Relaxed structures: GeC

Sheets with different numbers of (0001) layers were taken from layered GeC, stacked as in the bulk. Each sheet stands free in vacuum, and its atoms and in-plane lattice relaxed.

A sheet of GeC (P-6m2), 1 layer, relaxed in rev-vdW-DF2 (VASP):
2
Lattice="3.2307 0 0 -1.6153 2.7979 0 0 0 13" pbc="T T F"
Ge 0 0 6.5
C 0 1.865 6.5

A sheet of GeC (P-6m2), 2 layers, relaxed in rev-vdW-DF2 (VASP):
4
Lattice="3.2322 0 0 -1.6161 2.7992 0 0 0 16.4913" pbc="T T F"
Ge 0 0 6.481
C 0 1.866 6.474
C 0 0 10.016
Ge 1.616 0.933 10.012

A sheet of GeC (P-6m2), 3 layers, relaxed in rev-vdW-DF2 (VASP) (doubtful):
6
Lattice="3.2327 0 0 -1.6164 2.7996 0 0 0 19.9826" pbc="T T F"
Ge 0 0 6.474
C 0 1.866 6.465
C 0 0 9.991
Ge 1.616 0.933 9.991
Ge 0 0 13.509
C 0 1.866 13.517
